VMoMnGe (F-43m)

VMoMnGe was derived from VCrMnGe (F-43m) by replacing Cr by Mo.

We optimised the atoms and lattice with plane-wave r2SCAN in VASP, keeping the symmetry. For comparison we relaxed it with PBEsol (GPAW) and the machine-learned potential MACE-MPA-0.

Computing times, on virtual CPUs of a shared Intel Xeon server
Method | k-points | One run
r2SCAN (VASP) | 11×11×11 | not given
r2SCAN (GPAW) | 11×11×11 | 1.8 min on 8 CPUs
PBEsol (GPAW) | 11×11×11 | 2 min on 2 CPUs
SCAN (VASP) | 11×11×11 | not given
MACE-MPA-0 | n/a | under 1 s on 1 CPU
PBEsol+DMFT (w2dynamics) | 18×18×18 | not given
One run is the wall time to compute the 4-atom cell from scratch, at fixed geometry with those k-points, plus any analysis of its bands, orbitals and charges, which differs between methods. DMFT's k-points and times are for primitive cells, which can have fewer atoms, and one run covers its bands and all the iterations of its loop.

r2SCAN tends to overstate a metal's moments. The formation energy's elemental references include antiferromagnetic fcc Mn. Bulk VMoMnGe was computed with parallel spins. At its relaxed geometry under PBEsol, the lower of two antiparallel starts ends about 30 meV per magnetic atom lower, so the moment, gap and stability given are not the ground state's. That test may not hold for r2SCAN, which finds much larger moments.

Property | Method and value
Formation energy (eV/atom) | PBEsol gives −0.120, MACE-MPA-0 gives −0.098
Spin moment per atom (μB) | PBEsol gives 0.17
Volume per atom (Å³) | PBEsol gives 13.08, MACE-MPA-0 gives 13.54
Bulk modulus (GPa) | MACE-MPA-0 gives 155

SOGGA in the program VASP disagrees on the bulk modulus, giving 209 GPa. All-electron LDA in the program FLEUR disagrees on the spin moment per atom, giving 0.00 μB. RPA@PBEsol in the program VASP has no result, as its orbitals don't keep the cell's spin state. Dynamical mean-field theory (PBEsol+DMFT in w2dynamics; U = 6 eV and J = 0.76 eV on Mn d; U = 3.2 eV and J = 0.53 eV on Mo d; U = 4.9 eV and J = 0.64 eV on V d) describes the paramagnet at 600 K. Such results depend on U and J. The paramagnet is a metal whose quasiparticles are damped, so its mass enhancement is rough. It has a mass enhancement of 2.4 and unscreened d moments of up to 1.5 μB.

At 0 K, SOGGA in the program VASP finds no imaginary vibration at the zone centre.

data_VMoMnGe
_symmetry_space_group_name_H-M 'F-43m'
_symmetry_Int_Tables_number 216
_cell_length_a 6.04
_cell_length_b 6.04
_cell_length_c 6.04
_cell_angle_alpha 90
_cell_angle_beta 90
_cell_angle_gamma 90
loop_
_atom_site_label
_atom_site_fract_x
_atom_site_fract_y
_atom_site_fract_z
V1 0 0 0
Mo1 0.25 0.25 0.25
Mn1 0.25 0.25 0.75
Ge1 0 0 0.5